Relaxed structures: Ge3SiO8

In Ge3SiO8, every Si atom was replaced by Ti or Sn. Each began in the structure of Ge3SiO8, and the atoms and the lattice relaxed within its symmetry.

Ge3SiO8 (Pmmm), relaxed in r2SCAN:
{"group": "Pmmm", "cell": {"a": 2.82, "b": 6.143, "c": 6.18}, "sites": [["Ge", "1d", 0.5, 0, 0.5], ["Ge", "1f", 0.5, 0.5, 0], ["Ge", "1g", 0, 0.5, 0.5], ["O", "2m", 0, 0.2977, 0], ["O", "2n", 0, 0.1947, 0.5], ["O", "2s", 0.5, 0, 0.1849], ["O", "2t", 0.5, 0.5, 0.3047], ["Si", "1a", 0, 0, 0]]}

Ge3SiO8 (Pmmm), relaxed in PBEsol:
{"group": "Pmmm", "cell": {"a": 2.833, "b": 6.164, "c": 6.203}, "sites": [["Ge", "1d", 0.5, 0, 0.5], ["Ge", "1f", 0.5, 0.5, 0], ["Ge", "1g", 0, 0.5, 0.5], ["O", "2m", 0, 0.2976, 0], ["O", "2n", 0, 0.1945, 0.5], ["O", "2s", 0.5, 0, 0.1844], ["O", "2t", 0.5, 0.5, 0.3049], ["Si", "1a", 0, 0, 0]]}

Ge3SiO8 (Pmmm), relaxed in r2SCAN+rVV10:
{"group": "Pmmm", "cell": {"a": 2.819, "b": 6.126, "c": 6.163}, "sites": [["Ge", "1d", 0.5, 0, 0.5], ["Ge", "1f", 0.5, 0.5, 0], ["Ge", "1g", 0, 0.5, 0.5], ["O", "2m", 0, 0.2973, 0], ["O", "2n", 0, 0.1949, 0.5], ["O", "2s", 0.5, 0, 0.1853], ["O", "2t", 0.5, 0.5, 0.3044], ["Si", "1a", 0, 0, 0]]}

Ge3TiO8 (Pmmm), relaxed in r2SCAN:
{"group": "Pmmm", "cell": {"a": 2.881, "b": 6.317, "c": 6.336}, "sites": [["Ge", "1d", 0.5, 0, 0.5], ["Ge", "1f", 0.5, 0.5, 0], ["Ge", "1g", 0, 0.5, 0.5], ["O", "2o", 0.5, 0.2007, 0], ["O", "2p", 0.5, 0.3068, 0.5], ["O", "2q", 0, 0, 0.3103], ["O", "2r", 0, 0.5, 0.1941], ["Ti", "1a", 0, 0, 0]]}

Ge3TiO8 (Pmmm), relaxed in PBEsol:
{"group": "Pmmm", "cell": {"a": 2.886, "b": 6.338, "c": 6.353}, "sites": [["Ge", "1d", 0.5, 0, 0.5], ["Ge", "1f", 0.5, 0.5, 0], ["Ge", "1g", 0, 0.5, 0.5], ["O", "2o", 0.5, 0.1994, 0], ["O", "2p", 0.5, 0.3069, 0.5], ["O", "2q", 0, 0, 0.3096], ["O", "2r", 0, 0.5, 0.1939], ["Ti", "1a", 0, 0, 0]]}

Ge3TiO8 (Pmmm), relaxed in r2SCAN+rVV10:
{"group": "Pmmm", "cell": {"a": 2.879, "b": 6.298, "c": 6.317}, "sites": [["Ge", "1d", 0.5, 0, 0.5], ["Ge", "1f", 0.5, 0.5, 0], ["Ge", "1g", 0, 0.5, 0.5], ["O", "2o", 0.5, 0.201, 0], ["O", "2p", 0.5, 0.3064, 0.5], ["O", "2q", 0, 0, 0.31], ["O", "2r", 0, 0.5, 0.1945], ["Ti", "1a", 0, 0, 0]]}

Ge3SnO8 (Pmmm), relaxed in r2SCAN:
{"group": "Pmmm", "cell": {"a": 2.957, "b": 6.355, "c": 6.403}, "sites": [["Ge", "1d", 0.5, 0, 0.5], ["Ge", "1f", 0.5, 0.5, 0], ["Ge", "1g", 0, 0.5, 0.5], ["O", "2o", 0.5, 0.21, 0], ["O", "2p", 0.5, 0.3073, 0.5], ["O", "2q", 0, 0, 0.3171], ["O", "2r", 0, 0.5, 0.194], ["Sn", "1a", 0, 0, 0]]}

Ge3SnO8 (Pmmm), relaxed in r2SCAN+rVV10:
{"group": "Pmmm", "cell": {"a": 2.955, "b": 6.336, "c": 6.383}, "sites": [["Ge", "1d", 0.5, 0, 0.5], ["Ge", "1f", 0.5, 0.5, 0], ["Ge", "1g", 0, 0.5, 0.5], ["O", "2o", 0.5, 0.2102, 0], ["O", "2p", 0.5, 0.3069, 0.5], ["O", "2q", 0, 0, 0.3169], ["O", "2r", 0, 0.5, 0.1944], ["Sn", "1a", 0, 0, 0]]}

Ge3TiO8 (Pmmm), held on the lattice of Ge3SiO8, relaxed in r2SCAN:
{"group": "Pmmm", "cell": {"a": 2.82, "b": 6.143, "c": 6.18}, "sites": [["Ge", "1d", 0.5, 0, 0.5], ["Ge", "1f", 0.5, 0.5, 0], ["Ge", "1g", 0, 0.5, 0.5], ["O", "2m", 0, 0.3086, 0], ["O", "2n", 0, 0.1965, 0.5], ["O", "2s", 0.5, 0, 0.2031], ["O", "2t", 0.5, 0.5, 0.3043], ["Ti", "1a", 0, 0, 0]]}

Ge3TiO8 (Pmmm), held on the lattice of Ge3SiO8, relaxed in PBEsol:
{"group": "Pmmm", "cell": {"a": 2.833, "b": 6.164, "c": 6.203}, "sites": [["Ge", "1d", 0.5, 0, 0.5], ["Ge", "1f", 0.5, 0.5, 0], ["Ge", "1g", 0, 0.5, 0.5], ["O", "2m", 0, 0.3081, 0], ["O", "2n", 0, 0.1962, 0.5], ["O", "2s", 0.5, 0, 0.2019], ["O", "2t", 0.5, 0.5, 0.3046], ["Ti", "1a", 0, 0, 0]]}

Ge3TiO8 (Pmmm), held on the lattice of Ge3SiO8, relaxed in r2SCAN+rVV10:
{"group": "Pmmm", "cell": {"a": 2.819, "b": 6.126, "c": 6.163}, "sites": [["Ge", "1d", 0.5, 0, 0.5], ["Ge", "1f", 0.5, 0.5, 0], ["Ge", "1g", 0, 0.5, 0.5], ["O", "2m", 0, 0.3085, 0], ["O", "2n", 0, 0.1968, 0.5], ["O", "2s", 0.5, 0, 0.2033], ["O", "2t", 0.5, 0.5, 0.3041], ["Ti", "1a", 0, 0, 0]]}
